Relaxed structures: Lu3Mn3Ga2Si

Biaxial strain was applied to Lu3Mn3Ga2Si in the (0001) plane. Positive strain is tensile. Indices refer to the conventional cell of the ordered crystal (P-6). The atoms and the rest of the lattice relaxed, so that the only stress is the imposed one.

Lu3Mn3Ga2Si (P-6), -1% biaxial strain in the (0001) plane, spin-polarized, relaxed in PBEsol (VASP):
{"group": "P-6", "cell": {"a": 6.606, "c": 4.066}, "sites": [["Ga", "1c", "1/3", "2/3", 0], ["Ga", "1f", "2/3", "1/3", 0.5], ["Lu", "3k", 0.0921, 0.3303, 0.5], ["Mn", "3j", 0.4343, 0.3224, 0], ["Si", "1a", 0, 0, 0]]}

Lu3Mn3Ga2Si (P-6), -2% biaxial strain in the (0001) plane, spin-polarized, relaxed in PBEsol (VASP):
{"group": "P-6", "cell": {"a": 6.539, "c": 4.109}, "sites": [["Ga", "1c", "1/3", "2/3", 0], ["Ga", "1f", "2/3", "1/3", 0.5], ["Lu", "3k", 0.0954, 0.3304, 0.5], ["Mn", "3j", 0.4349, 0.3215, 0], ["Si", "1a", 0, 0, 0]]}

Lu3Mn3Ga2Si (P-6), -3% biaxial strain in the (0001) plane, spin-polarized, relaxed in PBEsol (VASP):
{"group": "P-6", "cell": {"a": 6.473, "c": 4.154}, "sites": [["Ga", "1c", "1/3", "2/3", 0], ["Ga", "1f", "2/3", "1/3", 0.5], ["Lu", "3k", 0.0989, 0.3304, 0.5], ["Mn", "3j", 0.4358, 0.3211, 0], ["Si", "1a", 0, 0, 0]]}

Lu3Mn3Ga2Si (P-6), -3% biaxial strain in the (0001) plane, other dimensions held, spin-polarized, relaxed in PBEsol (VASP):
{"group": "P-6", "cell": {"a": 6.473, "c": 4.018}, "sites": [["Ga", "1c", "1/3", "2/3", 0], ["Ga", "1f", "2/3", "1/3", 0.5], ["Lu", "3k", 0.0934, 0.3304, 0.5], ["Mn", "3j", 0.4348, 0.3229, 0], ["Si", "1a", 0, 0, 0]]}
